Relaxed structures: Ta6CN2

One point defect at a time was put into Ta6CN2: C-on-N antisite; Ta vacancy (site 2 of 3). The perfect cell has 36 atoms. Its lattice was held, and the atoms relaxed.

Ta6CN2 (P-3m1), relaxed in r2SCAN:
{"group": "P-3m1", "cell": {"a": 3.095, "c": 14.654}, "sites": [["C", "1a", 0, 0, 0], ["N", "2c", 0, 0, 0.3344], ["Ta", "2d", "1/3", "2/3", 0.0856], ["Ta", "2d", "1/3", "2/3", 0.4191], ["Ta", "2d", "1/3", "2/3", 0.7501]]}

Ta6CN2 (P-3m1), relaxed in PBEsol:
{"group": "P-3m1", "cell": {"a": 3.091, "c": 14.508}, "sites": [["C", "1a", 0, 0, 0], ["N", "2c", 0, 0, 0.3345], ["Ta", "2d", "1/3", "2/3", 0.0856], ["Ta", "2d", "1/3", "2/3", 0.4183], ["Ta", "2d", "1/3", "2/3", 0.7489]]}

A neutral C-on-N antisite in Ta6CN2 (P-3m1), 36-atom cell, relaxed in r2SCAN:
{"group": "P3m1", "cell": {"a": 6.189, "c": 14.654}, "sites": [["C", "1a", 0, 0, 0.0003], ["C", "1a", 0, 0, 0.6655], ["C", "3d", 0, 0.5, 0.0003], ["N", "1a", 0, 0, 0.3342], ["N", "3d", 0.5, 0, 0.3342], ["N", "3d", 0.5, 0, 0.6655], ["Ta", "1b", "1/3", "2/3", 0.0859], ["Ta", "1b", "1/3", "2/3", 0.4186], ["Ta", "1b", "1/3", "2/3", 0.7507], ["Ta", "1c", "2/3", "1/3", 0.2498], ["Ta", "1c", "2/3", "1/3", 0.5801], ["Ta", "1c", "2/3", "1/3", 0.9151], ["Ta", "3d", 0.1663, 0.3326, 0.5807], ["Ta", "3d", 0.1667, 0.3334, 0.9147], ["Ta", "3d", 0.1667, 0.3334, 0.2497], ["Ta", "3d", 0.3327, 0.1664, 0.75], ["Ta", "3d", 0.3333, 0.1666, 0.0859], ["Ta", "3d", 0.3334, 0.1667, 0.4189]]}

A neutral C-on-N antisite in Ta6CN2 (P-3m1), 36-atom cell, relaxed in PBEsol:
{"group": "P3m1", "cell": {"a": 6.181, "c": 14.508}, "sites": [["C", "1a", 0, 0, 0.0004], ["C", "1a", 0, 0, 0.6654], ["C", "3d", 0.0001, 0.5, 0.0004], ["N", "1a", 0, 0, 0.3341], ["N", "3d", 0.5, 0, 0.6655], ["N", "3d", 0.5001, 0.0002, 0.3342], ["Ta", "1b", "1/3", "2/3", 0.086], ["Ta", "1b", "1/3", "2/3", 0.4176], ["Ta", "1b", "1/3", "2/3", 0.7495], ["Ta", "1c", "2/3", "1/3", 0.2508], ["Ta", "1c", "2/3", "1/3", 0.5811], ["Ta", "1c", "2/3", "1/3", 0.9152], ["Ta", "3d", 0.1665, 0.333, 0.5812], ["Ta", "3d", 0.1667, 0.3334, 0.9148], ["Ta", "3d", 0.1667, 0.3334, 0.2508], ["Ta", "3d", 0.3331, 0.1666, 0.7493], ["Ta", "3d", 0.3333, 0.1666, 0.086], ["Ta", "3d", 0.3334, 0.1667, 0.418]]}

A neutral Ta vacancy (site 2 of 3) in Ta6CN2 (P-3m1), 36-atom cell, relaxed in r2SCAN:
{"group": "P3m1", "cell": {"a": 6.189, "c": 14.654}, "sites": [["C", "1c", "2/3", "1/3", 0.9968], ["C", "3d", 0.1673, 0.3345, 0.9998], ["N", "1c", "2/3", "1/3", 0.335], ["N", "1c", "2/3", "1/3", 0.6674], ["N", "3d", 0.166, 0.3321, 0.335], ["N", "3d", 0.1707, 0.3414, 0.6657], ["Ta", "1a", 0, 0, 0.0861], ["Ta", "1a", 0, 0, 0.4201], ["Ta", "1b", "1/3", "2/3", 0.251], ["Ta", "1b", "1/3", "2/3", 0.5759], ["Ta", "1b", "1/3", "2/3", 0.9113], ["Ta", "3d", 0.0031, 0.5015, 0.7493], ["Ta", "3d", 0.3291, 0.1646, 0.9137], ["Ta", "3d", 0.3292, 0.1646, 0.5849], ["Ta", "3d", 0.3334, 0.1667, 0.2496], ["Ta", "3d", 0.5001, 0.0002, 0.0844], ["Ta", "3d", 0.5006, 0.0012, 0.4199]]}

A neutral Ta vacancy (site 2 of 3) in Ta6CN2 (P-3m1), 36-atom cell, relaxed in PBEsol:
{"group": "P3m1", "cell": {"a": 6.181, "c": 14.508}, "sites": [["C", "1c", "2/3", "1/3", 0.9971], ["C", "3d", 0.1672, 0.3344, 0.9997], ["N", "1c", "2/3", "1/3", 0.3348], ["N", "1c", "2/3", "1/3", 0.6673], ["N", "3d", 0.1661, 0.3323, 0.335], ["N", "3d", 0.1692, 0.3384, 0.6664], ["Ta", "1a", 0, 0, 0.0858], ["Ta", "1a", 0, 0, 0.4191], ["Ta", "1b", "1/3", "2/3", 0.2519], ["Ta", "1b", "1/3", "2/3", 0.5769], ["Ta", "1b", "1/3", "2/3", 0.9117], ["Ta", "3d", 0.004, 0.502, 0.7479], ["Ta", "3d", 0.3289, 0.1645, 0.5853], ["Ta", "3d", 0.3297, 0.1649, 0.9139], ["Ta", "3d", 0.3334, 0.1667, 0.2508], ["Ta", "3d", 0.5001, 0.0001, 0.0845], ["Ta", "3d", 0.5005, 0.0009, 0.4188]]}
